Relaxed structures: Cu2HgPbS4

Hydrostatic pressure was applied to Cu2HgPbS4. The atoms and the lattice relaxed at each pressure.

Cu2HgPbS4 (I-42m), relaxed in r2SCAN+SOC:
{"group": "I-42m", "cell": {"a": 5.615, "c": 11.197}, "sites": [["Cu", "4d", 0, 0.5, 0.25], ["Hg", "2a", 0, 0, 0], ["Pb", "2b", 0, 0, 0.5], ["S", "8i", 0.2472, 0.2472, 0.1467]]}

Cu2HgPbS4 (I-42m), at 1 GPa, relaxed in r2SCAN:
{"group": "I-42m", "cell": {"a": 5.6, "c": 11.16}, "sites": [["Cu", "4d", 0, 0.5, 0.25], ["Hg", "2a", 0, 0, 0], ["Pb", "2b", 0, 0, 0.5], ["S", "8i", 0.2472, 0.2472, 0.1474]]}

Cu2HgPbS4 (I-42m), at 1 GPa, relaxed in PBEsol:
{"group": "I-42m", "cell": {"a": 5.544, "c": 11.104}, "sites": [["Cu", "4d", 0, 0.5, 0.25], ["Hg", "2a", 0, 0, 0], ["Pb", "2b", 0, 0, 0.5], ["S", "8i", 0.245, 0.245, 0.1487]]}

Cu2HgPbS4 (I-42m), at 1 GPa, relaxed in r2SCAN+SOC:
{"group": "I-42m", "cell": {"a": 5.587, "c": 11.144}, "sites": [["Cu", "4d", 0, 0.5, 0.25], ["Hg", "2a", 0, 0, 0], ["Pb", "2b", 0, 0, 0.5], ["S", "8i", 0.2473, 0.2473, 0.1468]]}

Cu2HgPbS4 (I-42m), at 1 GPa, relaxed in HSE06:
{"group": "I-42m", "cell": {"a": 5.633, "c": 11.054}, "sites": [["Cu", "4d", 0, 0.5, 0.25], ["Hg", "2a", 0, 0, 0], ["Pb", "2b", 0, 0, 0.5], ["S", "8i", 0.2478, 0.2478, 0.6421]]}

Cu2HgPbS4 (I-42m), at 2 GPa, relaxed in r2SCAN:
{"group": "I-42m", "cell": {"a": 5.574, "c": 11.111}, "sites": [["Cu", "4d", 0, 0.5, 0.25], ["Hg", "2a", 0, 0, 0], ["Pb", "2b", 0, 0, 0.5], ["S", "8i", 0.2473, 0.2473, 0.1475]]}

Cu2HgPbS4 (I-42m), at 2 GPa, relaxed in PBEsol:
{"group": "I-42m", "cell": {"a": 5.52, "c": 11.056}, "sites": [["Cu", "4d", 0, 0.5, 0.25], ["Hg", "2a", 0, 0, 0], ["Pb", "2b", 0, 0, 0.5], ["S", "8i", 0.2452, 0.2452, 0.1487]]}

Cu2HgPbS4 (I-42m), at 2 GPa, relaxed in r2SCAN+SOC:
{"group": "I-42m", "cell": {"a": 5.562, "c": 11.094}, "sites": [["Cu", "4d", 0, 0.5, 0.25], ["Hg", "2a", 0, 0, 0], ["Pb", "2b", 0, 0, 0.5], ["S", "8i", 0.2474, 0.2474, 0.1468]]}

Cu2HgPbS4 (I-42m), at 2 GPa, relaxed in HSE06:
{"group": "I-42m", "cell": {"a": 5.608, "c": 10.996}, "sites": [["Cu", "4d", 0, 0.5, 0.25], ["Hg", "2a", 0, 0, 0], ["Pb", "2b", 0, 0, 0.5], ["S", "8i", 0.2479, 0.2479, 0.6424]]}

Cu2HgPbS4 (I-42m), at 3 GPa, relaxed in r2SCAN:
{"group": "I-42m", "cell": {"a": 5.549, "c": 11.063}, "sites": [["Cu", "4d", 0, 0.5, 0.25], ["Hg", "2a", 0, 0, 0], ["Pb", "2b", 0, 0, 0.5], ["S", "8i", 0.2474, 0.2474, 0.1475]]}

Cu2HgPbS4 (I-42m), at 3 GPa, relaxed in PBEsol:
{"group": "I-42m", "cell": {"a": 5.497, "c": 11.011}, "sites": [["Cu", "4d", 0, 0.5, 0.25], ["Hg", "2a", 0, 0, 0], ["Pb", "2b", 0, 0, 0.5], ["S", "8i", 0.2453, 0.2453, 0.1487]]}

Cu2HgPbS4 (I-42m), at 3 GPa, relaxed in r2SCAN+SOC:
{"group": "I-42m", "cell": {"a": 5.538, "c": 11.047}, "sites": [["Cu", "4d", 0, 0.5, 0.25], ["Hg", "2a", 0, 0, 0], ["Pb", "2b", 0, 0, 0.5], ["S", "8i", 0.2475, 0.2475, 0.1469]]}

Cu2HgPbS4 (I-42m), at 3 GPa, relaxed in HSE06:
{"group": "I-42m", "cell": {"a": 5.585, "c": 10.94}, "sites": [["Cu", "4d", 0, 0.5, 0.25], ["Hg", "2a", 0, 0, 0], ["Pb", "2b", 0, 0, 0.5], ["S", "8i", 0.2481, 0.2481, 0.6427]]}

Cu2HgPbS4 (I-42m), at 4 GPa, relaxed in r2SCAN:
{"group": "I-42m", "cell": {"a": 5.526, "c": 11.018}, "sites": [["Cu", "4d", 0, 0.5, 0.25], ["Hg", "2a", 0, 0, 0], ["Pb", "2b", 0, 0, 0.5], ["S", "8i", 0.2475, 0.2475, 0.1475]]}

Cu2HgPbS4 (I-42m), at 4 GPa, relaxed in PBEsol:
{"group": "I-42m", "cell": {"a": 5.475, "c": 10.968}, "sites": [["Cu", "4d", 0, 0.5, 0.25], ["Hg", "2a", 0, 0, 0], ["Pb", "2b", 0, 0, 0.5], ["S", "8i", 0.2454, 0.2454, 0.1487]]}

Cu2HgPbS4 (I-42m), at 4 GPa, relaxed in r2SCAN+SOC:
{"group": "I-42m", "cell": {"a": 5.515, "c": 11.003}, "sites": [["Cu", "4d", 0, 0.5, 0.25], ["Hg", "2a", 0, 0, 0], ["Pb", "2b", 0, 0, 0.5], ["S", "8i", 0.2475, 0.2475, 0.1469]]}

Cu2HgPbS4 (I-42m), at 4 GPa, relaxed in HSE06:
{"group": "I-42m", "cell": {"a": 5.563, "c": 10.889}, "sites": [["Cu", "4d", 0, 0.5, 0.25], ["Hg", "2a", 0, 0, 0], ["Pb", "2b", 0, 0, 0.5], ["S", "8i", 0.2482, 0.2482, 0.643]]}
